Relaxed structures: IrNi6Cu5

In IrNi6Cu5, a fraction x of the Cu atoms was replaced by Ag. Every composition used one cell of 12 atoms with 5 of these sites, and the atoms and the lattice relaxed.

IrNi6Cu3Ag2 (Immm), spin-polarized, relaxed in r2SCAN (doubtful):
{"group": "Immm", "cell": {"a": 3.656, "b": 7.186, "c": 11.181}, "sites": [["Ag", "4j", 0, 0.5, 0.3218], ["Cu", "2d", 0, 0.5, 0], ["Cu", "4i", 0, 0, 0.3443], ["Ir", "2a", 0, 0, 0], ["Ni", "4h", 0, 0.2497, 0.5], ["Ni", "8l", 0, 0.2537, 0.1577]]}

IrNi6Cu2Ag3 (Immm), spin-polarized, relaxed in r2SCAN (doubtful):
{"group": "Immm", "cell": {"a": 3.739, "b": 7.267, "c": 11.194}, "sites": [["Ag", "2d", 0, 0.5, 0], ["Ag", "4j", 0, 0.5, 0.3226], ["Cu", "4i", 0, 0, 0.3381], ["Ir", "2a", 0, 0, 0], ["Ni", "4h", 0, 0.2591, 0.5], ["Ni", "8l", 0, 0.2453, 0.1638]]}

IrNi6CuAg4 (Imm2), spin-polarized, relaxed in r2SCAN (doubtful):
{"group": "Imm2", "cell": {"a": 3.812, "b": 7.252, "c": 11.418}, "sites": [["Ag", "2a", 0, 0, 0.6619], ["Ag", "2b", 0, 0.5, 0.3272], ["Ag", "2b", 0, 0.5, 0.6774], ["Ag", "2b", 0, 0.5, 0.9952], ["Cu", "2a", 0, 0, 0.3371], ["Ir", "2a", 0, 0, 0.0005], ["Ni", "4d", 0, 0.2379, 0.1636], ["Ni", "4d", 0, 0.2478, 0.8392], ["Ni", "4d", 0, 0.2639, 0.4977]]}

IrNi6Ag5 (Immm), spin-polarized, relaxed in r2SCAN (doubtful):
{"group": "Immm", "cell": {"a": 3.898, "b": 7.209, "c": 11.651}, "sites": [["Ag", "2d", 0, 0.5, 0], ["Ag", "4i", 0, 0, 0.337], ["Ag", "4j", 0, 0.5, 0.3264], ["Ir", "2a", 0, 0, 0], ["Ni", "4h", 0, 0.2691, 0.5], ["Ni", "8l", 0, 0.2407, 0.1583]]}
